Computed properties of ScSn3Ge4 (Pm-3m)

This crystal was modelled from ZrAs (Fm-3m) by replacing 75% of the Zr by Sn in an ordered pattern, then replacing Zr by Sc, then replacing As by Ge.

Structure relaxed by PBE in the program VASP. Relaxed separately: the machine-learned potential MACE-MPA-0, r2SCAN (VASP) and WC (Quantum ESPRESSO).

Computing times, on virtual CPUs of a shared server
Method | k-points | One run
PBE (VASP) | 7×7×7 | not given
WC (Quantum ESPRESSO) | 7×7×7 | 1.7 min on 6 CPUs
r2SCAN (VASP) | 7×7×7 | not given
MACE-MPA-0 | n/a | under 1 s on 1 CPU
One run is the wall time to compute the 8-atom cell from scratch, at fixed geometry with those k-points, plus any analysis of its bands, orbitals and charges, which differs between methods.

A machine-learned potential finds that this structure, once disturbed, distorts and gains at least 65 meV per atom. The density of states is a broadened average over interpolated bands, and can be 20% or more from the value at the Fermi level itself.

Property | PBE | MACE-MPA-0 | r2SCAN | WC
Formation energy (eV/atom) | 0.044 | 0.039 | n/a | n/a
Volume per atom (Å³) | 23.84 | 23.67 | 23.21 | 22.80
Bulk modulus (GPa) | 59 | 59 | n/a | n/a
Density of states at E_F (states/eV per atom) | 0.64 | n/a | 0.59 | 0.60
Shear modulus (GPa) | 12 | 12 | n/a | n/a
Highest phonon at Γ (cm⁻¹) | 201 | 175 | n/a | n/a

It has no band gap in PBE, and the states at the Fermi level are mainly Ge p, Sn p and Sc d. With 9×9×9 k-points in place of 7×7×7, PBE gives a density of states at E_F of 0.70 states/eV per atom.

At 0 K, PBE finds it unstable, with imaginary vibration at the zone centre (down to 55i cm⁻¹). In PBE it is unstable against its elements.

data_ScSn3Ge4
_symmetry_space_group_name_H-M 'Pm-3m'
_symmetry_Int_Tables_number 221
_cell_length_a 5.756
_cell_length_b 5.756
_cell_length_c 5.756
_cell_angle_alpha 90
_cell_angle_beta 90
_cell_angle_gamma 90
loop_
_atom_site_label
_atom_site_fract_x
_atom_site_fract_y
_atom_site_fract_z
Ge1 0 0 0.5
Ge2 0.5 0.5 0.5
Sn1 0 0.5 0.5
Sc1 0 0 0